Monoclinic K3Rb3H4F2 from first principles

K3Rb3H4F2 was derived from K3H2F (Immm) by replacing 50% of the K by Cs in an ordered pattern, then replacing Cs by Rb.

Method
Our DFT code relaxed the cell in r2SCAN, with our DFT code's soft PAW datasets, plane waves to 500 eV, Gaussian smearing of 0.02 eV. A copy was also relaxed with the hybrid HSE06 (our DFT code) and PBEsol (our DFT code).

Computing times, on virtual CPUs of a shared AMD EPYC server
Method | k-points | One run
r2SCAN (our DFT code) | 4×4×4 | 72 s on 1 CPU
r2SCAN (VASP) | 4×4×4 | not given
PBEsol (our DFT code) | 4×4×4 | 34 s on 1 CPU
r2SCAN+D3(BJ)-ATM+SOC (our DFT code) | 4×4×4 | 59 s on 2 CPUs
HSE06 (our DFT code) | 4×4×4 | 1.7 min on 2 CPUs
HSE12s (our DFT code) | 3×3×3 | 1.7 min on 1 CPU
One run is the wall time to compute the 12-atom cell from scratch, at fixed geometry with those k-points, plus any analysis of its bands, orbitals and charges, which differs between methods. Semilocal runs correct the energies, forces and stresses of HSE12s (our DFT code) for a coarse k-mesh, and a single run's time leaves them out.

Structure
{"space_group": "C2 (No. 5)", "abc_angstrom": [6.972, 12.135, 6.968], "angles": [90, 109.69, 90], "sites": [["H", "4c", 0.2427, 0.1575, 0.2565], ["H", "4c", 0.2455, 0.3383, 0.7471], ["F", "4c", 0.2439, 0.0041, 0.7468], ["K", "2a", 0, 0.0011, 0], ["K", "2b", 0, 0.4999, 0.5], ["Rb", "2b", 0, 0.8417, 0.5], ["Rb", "2a", 0, 0.3425, 0], ["Rb", "2a", 0, 0.6594, 0], ["K", "2b", 0, 0.1556, 0.5]]}

K has 2 F at 2.69 to 2.87 and 4 H at 2.76 to 2.97 Å; Rb has 2 F at 2.78 to 2.83 and 4 H at 2.84 to 3.01 Å.

Properties
Property | r2SCAN | HSE06 | PBEsol
Band gap (eV) | 3.95 | 4.58 | 3.36
Formation energy (eV/atom) | −1.139 | −1.047 | −1.025
Volume per atom (Å³) | 23.13 | 23.54 | 22.57
Mean static permittivity | n/a | n/a | 9.0
Bulk modulus (GPa) | n/a | n/a | 17
Harmonic-mean electron mass (m_e) | 0.649 | 0.624 | 0.630

In r2SCAN the gap is indirect; the valence edge is mainly H s.

Stability
At 0 K, PBEsol finds no imaginary vibration at the zone centre.